Relaxed structures: MgCdAlGa3O8

In MgCdAlGa3O8, every O atom was replaced by S or Se. Each began in the structure of MgCdAlGa3O8, and the atoms and the lattice relaxed within its symmetry.

MgCdAlGa3O8 (R3m), relaxed in LDA (CP2K):
{"group": "R3m", "cell": {"a": 5.966, "c": 14.41}, "sites": [["Al", "3a", 0, 0, 0.9992], ["Cd", "3a", 0, 0, 0.3776], ["Ga", "9b", 0.0012, 0.5006, 0.5001], ["Mg", "3a", 0, 0, 0.6247], ["O", "3a", 0, 0, 0.2323], ["O", "3a", 0, 0, 0.7624], ["O", "9b", 0.0535, 0.5267, 0.7523], ["O", "9b", 0.1857, 0.3715, 0.5822]]}

MgCdAlGa3S8 (R3m), relaxed in LDA (CP2K):
{"group": "R3m", "cell": {"a": 7.244, "c": 17.692}, "sites": [["Al", "3a", 0, 0, 0.9993], ["Cd", "3a", 0, 0, 0.3751], ["Ga", "9b", 0.001, 0.5005, 0.5001], ["Mg", "3a", 0, 0, 0.6252], ["S", "3a", 0, 0, 0.236], ["S", "3a", 0, 0, 0.7625], ["S", "9b", 0.038, 0.519, 0.753], ["S", "9b", 0.1834, 0.3668, 0.5809]]}

MgCdAlGa3Se8 (R3m), relaxed in LDA (CP2K):
{"group": "R3m", "cell": {"a": 7.636, "c": 18.667}, "sites": [["Al", "3a", 0, 0, 0.9994], ["Cd", "3a", 0, 0, 0.3747], ["Ga", "9b", 0.001, 0.5005, 0.5001], ["Mg", "3a", 0, 0, 0.6253], ["Se", "3a", 0, 0, 0.2366], ["Se", "3a", 0, 0, 0.7621], ["Se", "9b", 0.0356, 0.5178, 0.7529], ["Se", "9b", 0.1826, 0.3653, 0.5809]]}
